Crystal record: Pd3Pt2NiSiGe2 (Pm)

This crystal was derived from Pd3Pt2NiGe3 (Pm; itself made from Pd2Ge by substitution) by replacing 33.3% of the Ge by Si in an ordered pattern.

Method
r2SCAN: meta-GGA DFT (VASP), gave the structure
MACE-MPA-0: machine-learned potential, relaxed for itself

Computing times, on virtual CPUs of a shared Intel Xeon server
Method | k-points | One run
r2SCAN (VASP) | 6×9×6 | not given
r2SCAN (GPAW) | 6×9×6 | 12 min on 8 CPUs
revTPSS (VASP) | 6×9×6 | not given
MACE-MPA-0 | n/a | under 1 s on 1 CPU
One run is the wall time to compute the 9-atom cell from scratch, at fixed geometry with those k-points, plus any analysis of its bands, orbitals and charges, which differs between methods.

The properties listed below are for a state with no moment on Ni. The density of states is a broadened average over interpolated bands, and can be 20% or more from the value at the Fermi level itself.

Structure
data_Pd3Pt2NiSiGe2
_symmetry_space_group_name_H-M 'Pm'
_symmetry_Int_Tables_number 6
_cell_length_a 6.428
_cell_length_b 3.581
_cell_length_c 6.476
_cell_angle_alpha 90
_cell_angle_beta 119.46
_cell_angle_gamma 90
loop_
_atom_site_label
_atom_site_fract_x
_atom_site_fract_y
_atom_site_fract_z
Ni1 0.2596 0 0.0003
Si1 0.6521 0 0.3189
Ge1 0.3328 0 0.6822
Ge2 0.003 0.5 0.9949
Pd1 0.4033 0.5 0.3683
Pd2 0.0102 0.5 0.6095
Pd3 0.0031 0 0.269
Pt1 0.6074 0.5 0.0352
Pt2 0.7285 0 0.7216

Properties
Property | r2SCAN | MACE-MPA-0
Formation energy (eV/atom) | −0.528 | −0.526
Volume per atom (Å³) | 14.42 | 14.73
Bulk modulus (GPa) | n/a | 164
Density of states within 0.4 eV of E_F (states/eV per atom) | 0.24 | n/a

It has no band gap in r2SCAN.

Stability
At 0 K, MACE-MPA-0 finds no imaginary vibration in a supercell of 72 atoms.